Relaxed structures: Hf2ZrS4Te2

Sheets with different numbers of layers were taken from layered Hf2ZrS4Te2, stacked as in the bulk. Each sheet stands free in vacuum, and its atoms and in-plane lattice relaxed.

Hf2ZrS4Te2 (C2/m), relaxed in HSE06+D3 (VASP):
{"group": "C2/m", "cell": {"a": 14.841, "b": 3.754, "c": 8.879, "beta": 107.57}, "sites": [["Hf", "4i", 0.161, 0.5, 0.3215], ["S", "4i", 0.015, 0.5, 0.812], ["S", "4i", 0.1775, 0, 0.1416], ["Te", "4i", 0.1361, 0, 0.5509], ["Zr", "2a", 0, 0, 0]]}

Hf2ZrS4Te2 (C2/m), relaxed in rVV10 (our DFT code):
{"group": "C2/m", "cell": {"a": 14.769, "b": 3.792, "c": 8.809, "beta": 105.74}, "sites": [["Hf", "4i", 0.1617, 0.5, 0.3178], ["S", "4i", 0.016, 0.5, 0.8076], ["S", "4i", 0.1798, 0, 0.1341], ["Te", "4i", 0.134, 0, 0.5549], ["Zr", "2a", 0, 0, 0]]}

Hf2ZrS4Te2 (C2/m), relaxed in r2SCAN+D3(BJ) (our DFT code):
{"group": "C2/m", "cell": {"a": 14.751, "b": 3.763, "c": 8.794, "beta": 106.47}, "sites": [["Hf", "4i", 0.1615, 0.5, 0.3197], ["S", "4i", 0.0151, 0.5, 0.8093], ["S", "4i", 0.1784, 0, 0.1373], ["Te", "4i", 0.1355, 0, 0.5528], ["Zr", "2a", 0, 0, 0]]}

A sheet of Hf2ZrS4Te2 (C2/m), 1 layer, relaxed in HSE06+D3 (VASP):
9
Lattice="9.8988 -0.0081 0 -0.7105 3.6907 0 0 0 16.6513" pbc="T T F"
Te 4.906 2.858 6.502
S 8.534 1.643 6.903
S 2.122 0.409 6.971
Zr 0 0 8.326
Hf 6.472 1.246 8.303
Hf 2.717 2.437 8.349
S 0.654 2.04 9.748
S 7.066 3.274 9.68
Te 4.282 0.824 10.15

A sheet of Hf2ZrS4Te2 (C2/m), 1 layer, relaxed in rVV10 (our DFT code):
9
Lattice="10.0264 -0.0027 0 -0.7176 3.7277 0 0 0 16.6513" pbc="T T F"
Te 4.965 2.889 6.469
S 2.148 0.414 6.948
S 8.648 1.665 6.88
Zr 0 0 8.326
Hf 6.567 1.264 8.306
Hf 2.742 2.461 8.346
S 7.16 3.311 9.703
S 0.661 2.06 9.772
Te 4.343 0.836 10.183

A sheet of Hf2ZrS4Te2 (C2/m), 1 layer, relaxed in r2SCAN+D3(BJ) (our DFT code):
9
Lattice="9.9422 -0.0063 0 -0.713 3.7034 0 0 0 16.6513" pbc="T T F"
Te 4.929 2.869 6.502
S 8.571 1.65 6.902
S 2.13 0.41 6.967
Zr 0 0 8.326
Hf 6.504 1.252 8.307
Hf 2.725 2.445 8.344
S 0.658 2.047 9.749
S 7.099 3.287 9.684
Te 4.3 0.828 10.15

A sheet of Hf2ZrS4Te2 (C2/m), 2 layers, relaxed in HSE06+D3 (VASP):
18
Lattice="9.8893 -0.0082 0 -0.7099 3.6874 0 0 0 23.0148" pbc="T T F"
Te 4.88 2.851 6.432
S 8.49 1.634 6.834
S 2.082 0.401 6.887
Hf 6.436 1.239 8.242
Hf 2.683 2.429 8.262
Zr 9.148 3.673 8.253
S 7.031 3.266 9.623
S 0.626 2.032 9.669
Te 4.237 0.816 10.064
Te 1.667 0.321 12.951
S 4.569 2.792 13.346
S 8.053 1.55 13.392
Zr 5.936 1.143 14.762
Hf 2.512 2.396 14.753
Hf 8.648 3.577 14.773
S 3.822 0.736 16.128
S 6.594 3.182 16.181
Te 0.315 1.973 16.583

A sheet of Hf2ZrS4Te2 (C2/m), 2 layers, relaxed in rVV10 (our DFT code):
18
Lattice="10.0228 -0.0021 0 -0.7171 3.7251 0 0 0 23.0148" pbc="T T F"
Te 4.968 2.888 6.458
S 2.118 0.408 6.908
S 8.622 1.66 6.871
Hf 6.554 1.262 8.314
Hf 2.724 2.456 8.299
Zr 9.289 3.72 8.31
S 0.652 2.057 9.746
S 7.151 3.308 9.72
Te 4.311 0.83 10.142
Te 1.674 0.322 12.873
S 8.14 1.567 13.294
S 4.616 2.82 13.269
Zr 6.002 1.155 14.705
Hf 2.544 2.421 14.716
Hf 8.737 3.614 14.701
S 3.867 0.744 16.106
S 6.669 3.216 16.144
Te 0.299 1.989 16.557

A sheet of Hf2ZrS4Te2 (C2/m), 2 layers, relaxed in r2SCAN+D3(BJ) (our DFT code):
18
Lattice="9.9336 -0.0058 0 -0.7122 3.6993 0 0 0 23.0148" pbc="T T F"
Te 4.918 2.865 6.482
S 2.095 0.403 6.927
S 8.538 1.644 6.886
Hf 6.481 1.248 8.3
Hf 2.7 2.438 8.298
Zr 9.199 3.689 8.308
S 0.642 2.042 9.721
S 7.075 3.28 9.686
Te 4.264 0.821 10.105
Te 1.667 0.321 12.91
S 8.077 1.555 13.328
S 4.577 2.799 13.294
Zr 5.954 1.146 14.707
Hf 2.519 2.403 14.717
Hf 8.672 3.588 14.715
S 3.836 0.739 16.088
S 6.615 3.192 16.129
Te 0.301 1.976 16.533
